Relaxed structures: Cr2TeO6

In Cr2TeO6, every Cr atom was replaced by Al or Ni. Each began in the structure of Cr2TeO6, and the atoms and the lattice relaxed within its symmetry.

Ni2TeO6 (P42/mnm), held on the lattice of Cr2TeO6, relaxed in PBE (VASP):
{"group": "P4_2/mnm", "cell": {"a": 4.595, "c": 9.152}, "sites": [["Ni", "4e", 0, 0, 0.3321], ["O", "4g", 0.1876, 0.1876, 0.5], ["O", "8j", 0.1941, 0.1941, 0.1698], ["Te", "2a", 0, 0, 0]]}
